Relaxed structures: ZrSnO4

Biaxial strain was applied to ZrSnO4 in the (0001) plane. Positive strain is tensile. The atoms and the rest of the lattice relaxed, so that the only stress is the imposed one.

ZrSnO4 (P-3m1), relaxed in LDA (GPAW):
{"group": "P-3m1", "cell": {"a": 3.193, "c": 8.986}, "sites": [["O", "2d", "1/3", "2/3", 0.3919], ["O", "2d", "1/3", "2/3", 0.8938], ["Sn", "1b", 0, 0, 0.5], ["Zr", "1a", 0, 0, 0]]}

ZrSnO4 (P-3m1), -1.5% biaxial strain in the (0001) plane, relaxed in PBE+D3(BJ) (VASP):
{"group": "P-3m1", "cell": {"a": 3.198, "c": 9.227}, "sites": [["O", "2d", "1/3", "2/3", 0.3892], ["O", "2d", "1/3", "2/3", 0.8919], ["Sn", "1b", 0, 0, 0.5], ["Zr", "1a", 0, 0, 0]]}

ZrSnO4 (P-3m1), -1.5% biaxial strain in the (0001) plane, relaxed in LDA (CP2K):
{"group": "P-3m1", "cell": {"a": 3.157, "c": 8.898}, "sites": [["O", "2d", "1/3", "2/3", 0.3887], ["O", "2d", "1/3", "2/3", 0.8897], ["Sn", "1b", 0, 0, 0.5], ["Zr", "1a", 0, 0, 0]]}

ZrSnO4 (P-3m1), -0.75% biaxial strain in the (0001) plane, relaxed in PBE+D3(BJ) (VASP):
{"group": "P-3m1", "cell": {"a": 3.222, "c": 9.182}, "sites": [["O", "2d", "1/3", "2/3", 0.3898], ["O", "2d", "1/3", "2/3", 0.8927], ["Sn", "1b", 0, 0, 0.5], ["Zr", "1a", 0, 0, 0]]}

ZrSnO4 (P-3m1), -0.75% biaxial strain in the (0001) plane, relaxed in LDA (CP2K):
{"group": "P-3m1", "cell": {"a": 3.181, "c": 8.845}, "sites": [["O", "2d", "1/3", "2/3", 0.3891], ["O", "2d", "1/3", "2/3", 0.8904], ["Sn", "1b", 0, 0, 0.5], ["Zr", "1a", 0, 0, 0]]}

ZrSnO4 (P-3m1), +0.75% biaxial strain in the (0001) plane, relaxed in PBE+D3(BJ) (VASP):
{"group": "P-3m1", "cell": {"a": 3.271, "c": 9.092}, "sites": [["O", "2d", "1/3", "2/3", 0.3911], ["O", "2d", "1/3", "2/3", 0.8941], ["Sn", "1b", 0, 0, 0.5], ["Zr", "1a", 0, 0, 0]]}

ZrSnO4 (P-3m1), +0.75% biaxial strain in the (0001) plane, relaxed in LDA (CP2K):
{"group": "P-3m1", "cell": {"a": 3.229, "c": 8.762}, "sites": [["O", "2d", "1/3", "2/3", 0.3904], ["O", "2d", "1/3", "2/3", 0.8921], ["Sn", "1b", 0, 0, 0.5], ["Zr", "1a", 0, 0, 0]]}

ZrSnO4 (P-3m1), +1.5% biaxial strain in the (0001) plane, relaxed in PBE+D3(BJ) (VASP):
{"group": "P-3m1", "cell": {"a": 3.295, "c": 9.049}, "sites": [["O", "2d", "1/3", "2/3", 0.3918], ["O", "2d", "1/3", "2/3", 0.8948], ["Sn", "1b", 0, 0, 0.5], ["Zr", "1a", 0, 0, 0]]}

ZrSnO4 (P-3m1), +1.5% biaxial strain in the (0001) plane, relaxed in LDA (GPAW):
{"group": "P-3m1", "cell": {"a": 3.241, "c": 8.884}, "sites": [["O", "2d", "1/3", "2/3", 0.3932], ["O", "2d", "1/3", "2/3", 0.8952], ["Sn", "1b", 0, 0, 0.5], ["Zr", "1a", 0, 0, 0]]}

ZrSnO4 (P-3m1), +1.5% biaxial strain in the (0001) plane, other dimensions held, relaxed in PBE+D3(BJ) (VASP):
{"group": "P-3m1", "cell": {"a": 3.295, "c": 9.138}, "sites": [["O", "2d", "1/3", "2/3", 0.3927], ["O", "2d", "1/3", "2/3", 0.8958], ["Sn", "1b", 0, 0, 0.5], ["Zr", "1a", 0, 0, 0]]}

ZrSnO4 (P-3m1), +1.5% biaxial strain in the (0001) plane, other dimensions held, relaxed in LDA (CP2K):
{"group": "P-3m1", "cell": {"a": 3.254, "c": 8.805}, "sites": [["O", "2d", "1/3", "2/3", 0.3921], ["O", "2d", "1/3", "2/3", 0.8938], ["Sn", "1b", 0, 0, 0.5], ["Zr", "1a", 0, 0, 0]]}
